Relaxed structures: WCu

One point defect at a time was put into WCu: Cu vacancy; W vacancy; H interstitial. The perfect cell has 32 atoms. Its lattice was held, and the atoms relaxed.

A neutral Cu vacancy in WCu (P4/mmm), 32-atom cell, relaxed in PBE (VASP):
{"group": "I4/mmm", "cell": {"a": 10.585, "c": 8.058}, "sites": [["Cu", "2b", 0, 0, 0.5], ["Cu", "4c", 0, 0.5, 0], ["Cu", "8h", 0.2444, 0.2444, 0.5], ["Cu", "8i", 0, 0.2568, 0], ["Cu", "8j", 0, 0.2459, 0.5], ["W", "16k", 0.1252, 0.3748, 0.25], ["W", "16m", 0.1238, 0.1238, 0.237]]}

A neutral W vacancy in WCu (P4/mmm), 32-atom cell, relaxed in PBE (VASP):
{"group": "I4/mmm", "cell": {"a": 10.585, "c": 8.058}, "sites": [["Cu", "16k", 0.1251, 0.3749, 0.25], ["Cu", "16m", 0.1245, 0.1245, 0.2473], ["W", "2b", 0, 0, 0.5], ["W", "4c", 0, 0.5, 0], ["W", "8h", 0.2483, 0.2483, 0], ["W", "8i", 0, 0.2459, 0], ["W", "8j", 0, 0.2494, 0.5]]}

A neutral H interstitial in WCu (P4/mmm), 32-atom cell, relaxed in PBE (VASP):
{"group": "I4mm", "cell": {"a": 10.585, "c": 8.058}, "sites": [["Cu", "2a", 0, 0, 0.2634], ["Cu", "2a", 0, 0, 0.7492], ["Cu", "4b", 0, 0.5, 0.2521], ["Cu", "8c", 0.2492, 0.2492, 0.2526], ["Cu", "8d", 0, 0.2495, 0.2519], ["Cu", "8d", 0, 0.2506, 0.7527], ["H", "2a", 0, 0, 0.0443], ["W", "8c", 0.1252, 0.1252, 0.5042], ["W", "8c", 0.128, 0.128, 0.0001], ["W", "16e", 0.1244, 0.3749, 0.5023]]}
